Relaxed structures: Bi2Sr2CaCu2O8

Hydrostatic pressure was applied to Bi2Sr2CaCu2O8. The atoms and the lattice relaxed at each pressure.

Bi2Sr2CaCu2O8 (I4/mmm), unstable to distortion according to a learned potential, relaxed in PBE+D3(BJ):
{"group": "I4/mmm", "cell": {"a": 3.724, "c": 30.966}, "sites": [["Bi", "4e", 0, 0, 0.2991], ["Ca", "2a", 0, 0, 0], ["Cu", "4e", 0, 0, 0.4514], ["O", "4e", 0, 0, 0.1994], ["O", "4e", 0, 0, 0.3654], ["O", "8g", 0, 0.5, 0.0513], ["Sr", "4e", 0, 0, 0.1098]]}

Bi2Sr2CaCu2O8 (I4/mmm), at 1.5 GPa, relaxed in PBE+D3(BJ):
{"group": "I4/mmm", "cell": {"a": 3.711, "c": 30.666}, "sites": [["Bi", "4e", 0, 0, 0.2983], ["Ca", "2a", 0, 0, 0], ["Cu", "4e", 0, 0, 0.4512], ["O", "4e", 0, 0, 0.2], ["O", "4e", 0, 0, 0.3653], ["O", "8g", 0, 0.5, 0.0515], ["Sr", "4e", 0, 0, 0.1105]]}

Bi2Sr2CaCu2O8 (I4/mmm), at 3 GPa, relaxed in PBE+D3(BJ):
{"group": "I4/mmm", "cell": {"a": 3.699, "c": 30.416}, "sites": [["Bi", "4e", 0, 0, 0.2978], ["Ca", "2a", 0, 0, 0], ["Cu", "4e", 0, 0, 0.4512], ["O", "4e", 0, 0, 0.2005], ["O", "4e", 0, 0, 0.3653], ["O", "8g", 0, 0.5, 0.0516], ["Sr", "4e", 0, 0, 0.1109]]}

Bi2Sr2CaCu2O8 (I4/mmm), at 4.5 GPa, relaxed in PBE+D3(BJ):
{"group": "I4/mmm", "cell": {"a": 3.687, "c": 30.192}, "sites": [["Bi", "4e", 0, 0, 0.2973], ["Ca", "2a", 0, 0, 0], ["Cu", "4e", 0, 0, 0.4511], ["O", "4e", 0, 0, 0.2007], ["O", "4e", 0, 0, 0.3654], ["O", "8g", 0, 0.5, 0.0518], ["Sr", "4e", 0, 0, 0.1113]]}
